Relaxed structures: Ta2O5

The crystal structure of Ta2O5 at 10 GPa was changed from I4/mmm to Pmmn or Pbam. The composition was held, and the atoms and the lattice relaxed at 10 GPa within each structure's symmetry.

Ta2O5 (I4/mmm), at 10 GPa, relaxed in PBEsol (VASP):
{"group": "I4/mmm", "cell": {"a": 5.219, "c": 9.105}, "sites": [["O", "2a", 0, 0, 0], ["O", "8f", 0.25, 0.25, 0.25], ["Ta", "4e", 0, 0, 0.2019]]}

Ta2O5 (Pmmn), at 10 GPa, relaxed in PBEsol (VASP):
{"group": "Pmmn", "origin": 2, "cell": {"a": 3.791, "b": 12.828, "c": 3.822}, "sites": [["O", "2a", 0.25, 0.25, 0], ["O", "4e", 0.25, 0.0988, 0.5], ["O", "4e", 0.25, 0.5653, 0], ["Ta", "4e", 0.25, 0.1036, 0.9999]]}

Ta2O5 (Pbam), at 10 GPa, relaxed in PBEsol (VASP):
{"group": "Pbam", "cell": {"a": 6.134, "b": 7.197, "c": 3.722}, "sites": [["O", "2b", 0, 0, 0.5], ["O", "4g", 0.1898, 0.3281, 0], ["O", "4h", 0.1106, 0.6375, 0.5], ["Ta", "4h", 0.2225, 0.3763, 0.5]]}
